Relaxed structures: SnSi2Ge3

Films of SnSi2Ge3 with (11-20) faces were cut to different thicknesses. Hydrogen caps every broken bond. The in-plane lattice was held at the bulk's, and all atoms relaxed.

The (11-20) surface of SnSi2Ge3 (P3m1), 4.1 Å film, hydrogen-capped, relaxed in PBEsol (GPAW):
24
Lattice="9.9827 0 0 0 7.0215 0 0 0 17.802" pbc="T T F"
H 6.113 4.899 6.436
H 6.19 2.055 6.624
H 2.746 0.613 6.671
H 9.556 2.795 6.721
H 2.98 4.228 6.719
H 9.789 6.401 6.672
Ge 5.694 1.207 7.839
Sn 6.651 5.808 7.8
Si 3.308 1.239 7.922
Si 9.226 5.779 7.925
Ge 0.056 3.525 8.017
Ge 2.502 3.495 8.016
Ge 0.056 0.014 9.785
Ge 2.502 7.006 9.786
Si 9.226 2.268 9.877
Si 3.308 4.749 9.88
Sn 6.651 2.297 10.002
Ge 5.694 4.718 9.963
H 2.98 0.717 11.083
H 9.789 2.891 11.13
H 2.746 4.123 11.131
H 9.556 6.305 11.081
H 6.19 5.566 11.178
H 6.113 1.388 11.366

The (11-20) surface of SnSi2Ge3 (P3m1), 6.1 Å film, hydrogen-capped, relaxed in PBEsol (GPAW):
30
Lattice="9.9827 0 0 0 7.0215 0 0 0 19.829" pbc="T T F"
H 6.23 4.865 6.392
H 6.071 2.064 6.538
H 9.546 2.855 6.712
H 2.994 4.173 6.71
H 2.641 0.563 6.759
H 9.878 6.452 6.76
Sn 6.696 5.831 7.748
Ge 5.65 1.186 7.763
Si 3.267 1.202 7.976
Ge 0.057 3.537 8.031
Ge 2.506 3.486 8.029
Si 9.269 5.818 7.987
Ge 0.047 0.016 9.914
Sn 6.621 2.299 9.914
Si 9.213 2.304 9.914
Si 3.33 4.716 9.914
Ge 5.728 4.744 9.914
Ge 2.525 7.008 9.914
Ge 0.057 3.537 11.798
Ge 2.506 3.486 11.8
Si 9.269 5.818 11.842
Si 3.267 1.202 11.853
Ge 5.65 1.186 12.066
Sn 6.696 5.831 12.081
H 2.641 0.563 13.07
H 9.546 2.855 13.117
H 2.994 4.173 13.119
H 9.878 6.452 13.069
H 6.071 2.064 13.291
H 6.23 4.865 13.437

The (11-20) surface of SnSi2Ge3 (P3m1), 8.1 Å film, hydrogen-capped, relaxed in PBEsol (GPAW):
36
Lattice="9.9827 0 0 0 7.0215 0 0 0 21.8559" pbc="T T F"
H 6.295 4.877 6.318
H 6.016 2.064 6.487
H 3.014 4.171 6.744
H 2.616 0.552 6.793
H 9.515 2.852 6.751
H 9.905 6.457 6.793
Ge 5.642 1.183 7.725
Sn 6.702 5.836 7.699
Si 3.261 1.191 8
Ge 2.498 3.477 8.05
Si 9.273 5.827 8.012
Ge 0.057 3.542 8.055
Ge 5.704 4.726 9.841
Sn 6.647 2.312 9.856
Si 3.309 4.698 9.945
Ge 0.043 0.013 9.958
Si 9.237 2.32 9.953
Ge 2.53 7.009 9.958
Si 3.309 1.187 11.911
Ge 0.043 3.523 11.898
Ge 2.53 3.498 11.898
Si 9.237 5.831 11.903
Ge 5.704 1.216 12.015
Sn 6.647 5.823 12
Ge 0.057 0.032 13.801
Si 9.273 2.316 13.844
Ge 2.498 6.987 13.806
Si 3.261 4.702 13.856
Ge 5.642 4.693 14.131
Sn 6.702 2.325 14.157
H 3.014 0.661 15.112
H 9.905 2.946 15.063
H 2.616 4.063 15.063
H 9.515 6.363 15.105
H 6.016 5.575 15.369
H 6.295 1.366 15.538
